Relaxed structures: Cs2AgAuCl2Br4

Films of Cs2AgAuCl2Br4 with (100) faces were cut to different thicknesses. Each has the bulk's composition, and bare surfaces. Indices refer to the conventional cell of the ordered crystal (I4/mmm). The in-plane lattice was held at the bulk's, and all atoms relaxed.

Cs2AgAuCl2Br4 (I4/mmm), relaxed in PBEsol:
{"group": "I4/mmm", "cell": {"a": 7.534, "c": 11.069}, "sites": [["Ag", "2a", 0, 0, 0], ["Au", "2b", 0, 0, 0.5], ["Br", "8h", 0.2322, 0.2322, 0.5], ["Cl", "4e", 0, 0, 0.2131], ["Cs", "4d", 0, 0.5, 0.25]]}

Cs2AgAuCl2Br4 (I4/mmm), relaxed in r2SCAN:
{"group": "I4/mmm", "cell": {"a": 7.633, "c": 11.293}, "sites": [["Ag", "2a", 0, 0, 0], ["Au", "2b", 0, 0, 0.5], ["Br", "8h", 0.2301, 0.2301, 0.5], ["Cl", "4e", 0, 0, 0.212], ["Cs", "4d", 0, 0.5, 0.25]]}

The (100) surface of Cs2AgAuCl2Br4 (I4/mmm), 3.8 Å film, relaxed in HSE06:
10
Lattice="11.5656 0 0 0 7.7792 0 0 0 16.4996" pbc="T T F"
Br 0 2.162 6.518
Br 0 5.617 6.518
Cs 2.478 0 8.25
Cs 9.088 0 8.25
Au 0 3.89 8.25
Cl 3.462 3.89 8.25
Ag 5.783 3.89 8.25
Cl 8.104 3.89 8.25
Br 0 2.162 9.981
Br 0 5.617 9.981

The (100) surface of Cs2AgAuCl2Br4 (I4/mmm), 3.8 Å film, relaxed in PBEsol:
10
Lattice="11.0688 0 0 0 7.5344 0 0 0 16.4996" pbc="T T F"
Br 0 2.042 6.518
Br 0 5.493 6.518
Cs 2.431 0 8.25
Cs 8.638 0 8.25
Au 0 3.767 8.25
Cl 3.251 3.767 8.25
Ag 5.534 3.767 8.25
Cl 7.818 3.767 8.25
Br 0 2.042 9.981
Br 0 5.493 9.981

The (100) surface of Cs2AgAuCl2Br4 (I4/mmm), 3.8 Å film, relaxed in r2SCAN:
10
Lattice="11.2923 0 0 0 7.6343 0 0 0 16.4996" pbc="T T F"
Br 0 2.082 6.507
Br 0 5.552 6.507
Cs 2.492 0 8.25
Cs 8.801 0 8.25
Au 0 3.817 8.25
Cl 3.33 3.817 8.25
Ag 5.646 3.817 8.25
Cl 7.962 3.817 8.25
Br 0 2.082 9.993
Br 0 5.552 9.993

The (100) surface of Cs2AgAuCl2Br4 (I4/mmm), 7.5 Å film, relaxed in HSE06:
20
Lattice="11.5656 0 0 0 7.7792 0 0 0 20.2668" pbc="T T F"
Br 0 2.131 6.42
Br 0 5.648 6.42
Au 0 3.89 8.111
Ag 5.783 3.89 8.226
Cl 3.437 3.89 8.262
Cl 8.129 3.89 8.262
Cs 2.668 0 8.427
Cs 8.898 0 8.427
Br 0 2.189 9.885
Br 0 5.59 9.885
Br 5.783 1.701 10.382
Br 5.783 6.079 10.382
Cs 3.115 3.89 11.84
Cs 8.451 3.89 11.84
Ag 0 0 12.041
Cl 2.346 0 12.005
Cl 9.22 0 12.005
Au 5.783 0 12.156
Br 5.783 1.759 13.847
Br 5.783 6.021 13.847

The (100) surface of Cs2AgAuCl2Br4 (I4/mmm), 7.5 Å film, relaxed in PBEsol:
20
Lattice="11.0688 0 0 0 7.5344 0 0 0 20.2668" pbc="T T F"
Br 0 1.984 6.52
Br 0 5.551 6.52
Au 0 3.767 8.202
Cl 3.222 3.767 8.26
Ag 5.534 3.767 8.329
Cl 7.847 3.767 8.26
Cs 2.562 0 8.433
Cs 8.507 0 8.433
Br 0 2.072 10.001
Br 0 5.463 10.001
Br 5.534 1.695 10.266
Br 5.534 5.839 10.266
Cs 2.972 3.767 11.834
Cs 8.097 3.767 11.834
Ag 0 0 11.938
Cl 2.313 0 12.007
Cl 8.756 0 12.007
Au 5.534 0 12.065
Br 5.534 1.783 13.747
Br 5.534 5.751 13.747

The (100) surface of Cs2AgAuCl2Br4 (I4/mmm), 7.5 Å film, relaxed in r2SCAN:
20
Lattice="11.2923 0 0 0 7.6343 0 0 0 20.2668" pbc="T T F"
Br 0 2.035 6.466
Br 0 5.599 6.466
Au 0 3.817 8.164
Cl 3.298 3.817 8.241
Cl 7.994 3.817 8.241
Ag 5.646 3.817 8.301
Cs 2.64 0 8.401
Cs 8.652 0 8.401
Br 0 2.107 9.966
Br 0 5.528 9.966
Br 5.646 1.711 10.301
Br 5.646 5.924 10.301
Cs 3.006 3.817 11.866
Cs 8.286 3.817 11.866
Ag 0 0 11.965
Cl 2.348 0 12.026
Cl 8.944 0 12.026
Au 5.646 0 12.103
Br 5.646 1.782 13.801
Br 5.646 5.852 13.801

The (100) surface of Cs2AgAuCl2Br4 (I4/mmm), 11.3 Å film, relaxed in HSE06:
30
Lattice="11.5656 0 0 0 7.7792 0 0 0 24.034" pbc="T T F"
Br 0 2.137 6.368
Br 0 5.642 6.368
Au 0 3.89 8.06
Cl 3.434 3.89 8.206
Ag 5.783 3.89 8.178
Cl 8.132 3.89 8.206
Cs 2.696 0 8.367
Cs 8.869 0 8.367
Br 0 2.178 9.828
Br 0 5.601 9.828
Br 5.783 1.727 10.274
Br 5.783 6.052 10.274
Ag 0 0 12.017
Cl 2.376 0 12.017
Au 5.783 0 12.017
Cl 9.19 0 12.017
Cs 2.933 3.89 12.017
Cs 8.632 3.89 12.017
Br 5.783 1.727 13.76
Br 5.783 6.052 13.76
Br 0 2.178 14.206
Br 0 5.601 14.206
Cs 2.696 0 15.667
Cs 8.869 0 15.667
Cl 3.434 3.89 15.828
Cl 8.132 3.89 15.828
Ag 5.783 3.89 15.856
Au 0 3.89 15.974
Br 0 2.137 17.666
Br 0 5.642 17.666

The (100) surface of Cs2AgAuCl2Br4 (I4/mmm), 11.3 Å film, relaxed in PBEsol:
30
Lattice="11.0688 0 0 0 7.5344 0 0 0 24.034" pbc="T T F"
Br 0 1.993 6.531
Br 0 5.541 6.531
Au 0 3.767 8.214
Cl 3.216 3.767 8.225
Cl 7.853 3.767 8.225
Ag 5.534 3.767 8.304
Cs 2.599 0 8.424
Cs 8.469 0 8.424
Br 0 2.058 10.002
Br 0 5.476 10.002
Br 5.534 1.738 10.254
Br 5.534 5.797 10.254
Ag 0 0 12.017
Cl 2.351 0 12.017
Au 5.534 0 12.017
Cl 8.718 0 12.017
Cs 2.823 3.767 12.017
Cs 8.246 3.767 12.017
Br 5.534 1.738 13.78
Br 5.534 5.797 13.78
Br 0 2.058 14.032
Br 0 5.476 14.032
Cs 2.599 0 15.61
Cs 8.469 0 15.61
Ag 5.534 3.767 15.73
Au 0 3.767 15.82
Cl 3.216 3.767 15.809
Cl 7.853 3.767 15.809
Br 0 1.993 17.503
Br 0 5.541 17.503

The (100) surface of Cs2AgAuCl2Br4 (I4/mmm), 11.3 Å film, relaxed in r2SCAN:
30
Lattice="11.2923 0 0 0 7.6343 0 0 0 24.034" pbc="T T F"
Br 0 2.044 6.45
Br 0 5.59 6.45
Au 0 3.817 8.149
Cl 3.292 3.817 8.192
Cl 8 3.817 8.192
Ag 5.646 3.817 8.26
Cs 2.667 0 8.368
Cs 8.625 0 8.368
Br 0 2.095 9.942
Br 0 5.539 9.942
Br 5.646 1.748 10.249
Br 5.646 5.887 10.249
Ag 0 0 12.017
Cl 2.388 0 12.017
Au 5.646 0 12.017
Cl 8.904 0 12.017
Cs 2.859 3.817 12.017
Cs 8.434 3.817 12.017
Br 5.646 1.748 13.785
Br 5.646 5.887 13.785
Br 0 2.095 14.092
Br 0 5.539 14.092
Cs 2.667 0 15.666
Cs 8.625 0 15.666
Cl 3.292 3.817 15.842
Ag 5.646 3.817 15.774
Cl 8 3.817 15.842
Au 0 3.817 15.885
Br 0 2.044 17.584
Br 0 5.59 17.584

The (100) surface of Cs2AgAuCl2Br4 (I4/mmm), 15.1 Å film, relaxed in HSE06:
40
Lattice="11.5656 0 0 0 7.7792 0 0 0 27.8012" pbc="T T F"
Br 0 2.136 6.275
Br 0 5.643 6.275
Au 0 3.89 7.967
Ag 5.783 3.89 8.143
Cl 3.436 3.89 8.163
Cl 8.13 3.89 8.163
Cs 2.692 0 8.3
Cs 8.874 0 8.3
Br 0 2.179 9.735
Br 0 5.6 9.735
Br 5.783 1.721 10.233
Br 5.783 6.058 10.233
Ag 0 0 11.943
Cl 2.377 0 11.907
Cl 9.188 0 11.907
Cs 2.899 3.89 11.913
Cs 8.666 3.89 11.913
Au 5.783 0 11.977
Br 5.783 1.74 13.712
Br 5.783 6.039 13.712
Br 0 2.149 14.089
Br 0 5.63 14.089
Au 0 3.89 15.824
Cs 2.883 0 15.888
Cs 8.682 0 15.888
Cl 3.406 3.89 15.894
Ag 5.783 3.89 15.859
Cl 8.16 3.89 15.894
Br 0 2.168 17.568
Br 0 5.611 17.568
Br 5.783 1.71 18.066
Br 5.783 6.069 18.066
Cs 3.091 3.89 19.501
Cs 8.474 3.89 19.501
Cl 2.347 0 19.638
Cl 9.219 0 19.638
Ag 0 0 19.658
Au 5.783 0 19.834
Br 5.783 1.753 21.526
Br 5.783 6.026 21.526

The (100) surface of Cs2AgAuCl2Br4 (I4/mmm), 15.1 Å film, relaxed in PBEsol:
40
Lattice="11.0688 0 0 0 7.5344 0 0 0 27.8012" pbc="T T F"
Br 0 1.991 6.507
Br 0 5.543 6.507
Au 0 3.767 8.191
Cl 3.219 3.767 8.243
Cl 7.849 3.767 8.243
Ag 5.534 3.767 8.33
Cs 2.589 0 8.415
Cs 8.48 0 8.415
Br 0 2.058 9.979
Br 0 5.476 9.979
Br 5.534 1.732 10.26
Br 5.534 5.803 10.26
Ag 0 0 11.995
Cl 2.358 0 11.975
Au 5.534 0 12.023
Cl 8.711 0 11.975
Cs 2.783 3.767 12.004
Cs 8.286 3.767 12.004
Br 5.534 1.756 13.774
Br 5.534 5.778 13.774
Br 0 2.011 14.028
Br 0 5.523 14.028
Cs 2.752 0 15.797
Cs 8.317 0 15.797
Au 0 3.767 15.778
Cl 3.177 3.767 15.826
Ag 5.534 3.767 15.806
Cl 7.892 3.767 15.826
Br 0 2.036 17.541
Br 0 5.499 17.541
Br 5.534 1.709 17.822
Br 5.534 5.825 17.822
Cs 2.945 3.767 19.386
Cs 8.123 3.767 19.386
Ag 0 0 19.471
Cl 2.315 0 19.559
Au 5.534 0 19.611
Cl 8.754 0 19.559
Br 5.534 1.776 21.294
Br 5.534 5.759 21.294

The (100) surface of Cs2AgAuCl2Br4 (I4/mmm), 15.1 Å film, relaxed in r2SCAN:
40
Lattice="11.2923 0 0 0 7.6343 0 0 0 27.8012" pbc="T T F"
Br 0 2.043 6.409
Br 0 5.592 6.409
Au 0 3.817 8.108
Cl 3.297 3.817 8.179
Cl 7.996 3.817 8.179
Cs 2.658 0 8.342
Cs 8.634 0 8.342
Ag 5.646 3.817 8.256
Br 0 2.095 9.901
Br 0 5.539 9.901
Br 5.646 1.742 10.228
Br 5.646 5.892 10.228
Ag 0 0 11.977
Cl 2.394 0 11.961
Au 5.646 0 11.996
Cl 8.898 0 11.961
Cs 2.831 3.817 11.986
Cs 8.462 3.817 11.986
Br 5.646 1.763 13.753
Br 5.646 5.871 13.753
Br 0 2.054 14.048
Br 0 5.58 14.048
Cs 2.815 0 15.815
Cs 8.477 0 15.815
Au 0 3.817 15.806
Cl 3.252 3.817 15.84
Ag 5.646 3.817 15.824
Cl 8.04 3.817 15.84
Br 0 2.075 17.573
Br 0 5.559 17.573
Br 5.646 1.722 17.9
Br 5.646 5.912 17.9
Ag 0 0 19.546
Cs 2.988 3.817 19.459
Cs 8.304 3.817 19.459
Cl 2.35 0 19.622
Cl 8.943 0 19.622
Au 5.646 0 19.693
Br 5.646 1.774 21.392
Br 5.646 5.86 21.392
